Relaxed structures: TiWGe2Si2

The amount of V in TiWGe2Si2 was varied, by putting it in place of one Ti atom in cells of 36 and 24 atoms. In each cell the atoms and the lattice relaxed.

V substituting for Ti in TiWGe2Si2 (F222), 16.7% V, relaxed in PBEsol:
{"group": "C222", "cell": {"a": 8.669, "b": 14.154, "c": 8.367}, "sites": [["Ge", "4i", 0, 0, 0.1568], ["Ge", "4j", 0, 0.5, 0.3461], ["Ge", "8l", 0.0006, 0.333, 0.1548], ["Ge", "8l", 0.0008, 0.1657, 0.655], ["Si", "4k", 0.25, 0.25, 0.5888], ["Si", "4k", 0.25, 0.25, 0.9104], ["Si", "8l", 0.2476, 0.0815, 0.4118], ["Si", "8l", 0.2497, 0.0833, 0.0902], ["Ti", "2b", 0, 0.5, 0], ["Ti", "4g", 0, 0.1664, 0], ["Ti", "4h", 0, 0.3339, 0.5], ["V", "2d", 0, 0, 0.5], ["W", "4k", 0.25, 0.25, 0.2533], ["W", "8l", 0.2488, 0.4162, 0.7512]]}

V substituting for Ti in TiWGe2Si2 (F222), 25% V, relaxed in PBEsol:
{"group": "I222", "cell": {"a": 8.36, "b": 8.665, "c": 9.417}, "sites": [["Ge", "4e", 0.1541, 0.5, 0.5], ["Ge", "4f", 0.1566, 0.5, 0], ["Ge", "8k", 0.155, 0.002, 0.7482], ["Si", "8k", 0.0888, 0.2475, 0.3777], ["Si", "8k", 0.0894, 0.2506, 0.8749], ["Ti", "2a", 0, 0, 0], ["Ti", "4j", 0, 0.5, 0.2511], ["V", "2c", 0, 0, 0.5], ["W", "8k", 0.2469, 0.2477, 0.127]]}
